Relaxed structures: YScIn2N4

In YScIn2N4, one Sc atom in 4 was replaced by Ti or Pb. All runs used one cell of 32 atoms, in which the atoms and the lattice relaxed.

YScIn2N4 (P2/m), relaxed in PBEsol:
{"group": "P2/m", "cell": {"a": 5.597, "b": 3.333, "c": 5.766, "beta": 110.02}, "sites": [["In", "1e", 0.5, 0.5, 0], ["In", "1g", 0.5, 0, 0.5], ["N", "2m", 0.2423, 0, 0.7391], ["N", "2n", 0.246, 0.5, 0.2577], ["Sc", "1f", 0, 0.5, 0.5], ["Y", "1a", 0, 0, 0]]}

Pb substituting for Sc in YScIn2N4 (P2/m), 1 in 4, spin-polarized, relaxed in PBEsol:
{"group": "C2/m", "cell": {"a": 13.142, "b": 6.713, "c": 9.388, "beta": 91.46}, "sites": [["In", "2a", 0, 0, 0], ["In", "2b", 0, 0.5, 0], ["In", "4i", 0.248, 0.5, 0.5012], ["In", "8j", 0.1273, 0.2471, 0.7538], ["N", "4i", 0.0014, 0, 0.7424], ["N", "4i", 0.0039, 0.5, 0.7619], ["N", "4i", 0.2477, 0.5, 0.2425], ["N", "4i", 0.2491, 0.5, 0.7588], ["N", "8j", 0.1271, 0.2375, 0.5037], ["N", "8j", 0.1306, 0.2448, 0.9995], ["Pb", "2d", 0, 0.5, 0.5], ["Sc", "2c", 0, 0, 0.5], ["Sc", "4i", 0.2498, 0, 0.001], ["Y", "8j", 0.1249, 0.2491, 0.2477]]}

Pb substituting for Sc in YScIn2N4 (P2/m), 1 in 4, spin-polarized, relaxed in r2SCAN:
{"group": "C2/m", "cell": {"a": 13.218, "b": 6.73, "c": 9.437, "beta": 91.22}, "sites": [["In", "2a", 0, 0, 0], ["In", "2b", 0, 0.5, 0], ["In", "4i", 0.2483, 0.5, 0.5011], ["In", "8j", 0.1271, 0.2473, 0.7539], ["N", "4i", 0.002, 0, 0.7431], ["N", "4i", 0.0043, 0.5, 0.7623], ["N", "4i", 0.2484, 0.5, 0.7579], ["N", "4i", 0.2485, 0.5, 0.2431], ["N", "8j", 0.1273, 0.238, 0.5041], ["N", "8j", 0.13, 0.2449, 0.999], ["Pb", "2d", 0, 0.5, 0.5], ["Sc", "2c", 0, 0, 0.5], ["Sc", "4i", 0.2498, 0, 0.0009], ["Y", "8j", 0.1249, 0.2491, 0.2477]]}
